Relaxed structures: MnO2

A uniaxial stress strained MnO2 along [001]. Positive strain is tensile. The atoms and the rest of the lattice relaxed, so that the only stress is the imposed one.

MnO2 (P42/mnm), -1% uniaxial strain along [001], spin-polarized, relaxed in PBEsol (VASP):
{"group": "P4_2/mnm", "cell": {"a": 4.389, "c": 2.803}, "sites": [["Mn", "2a", 0, 0, 0], ["O", "4g", 0.1974, 0.1974, 0.5]]}

MnO2 (P42/mnm), +1% uniaxial strain along [001], spin-polarized, relaxed in PBEsol (VASP):
{"group": "P4_2/mnm", "cell": {"a": 4.363, "c": 2.86}, "sites": [["Mn", "2a", 0, 0, 0], ["O", "4g", 0.196, 0.196, 0.5]]}

MnO2 (P42/mnm), +2% uniaxial strain along [001], spin-polarized, relaxed in PBEsol (VASP):
{"group": "P4_2/mnm", "cell": {"a": 4.351, "c": 2.888}, "sites": [["Mn", "2a", 0, 0, 0], ["O", "4g", 0.1953, 0.1953, 0.5]]}

MnO2 (P42/mnm), +2% uniaxial strain along [001], other dimensions held, spin-polarized, relaxed in PBEsol (VASP):
{"group": "P4_2/mnm", "cell": {"a": 4.375, "c": 2.888}, "sites": [["Mn", "2a", 0, 0, 0], ["O", "4g", 0.1952, 0.1952, 0.5]]}
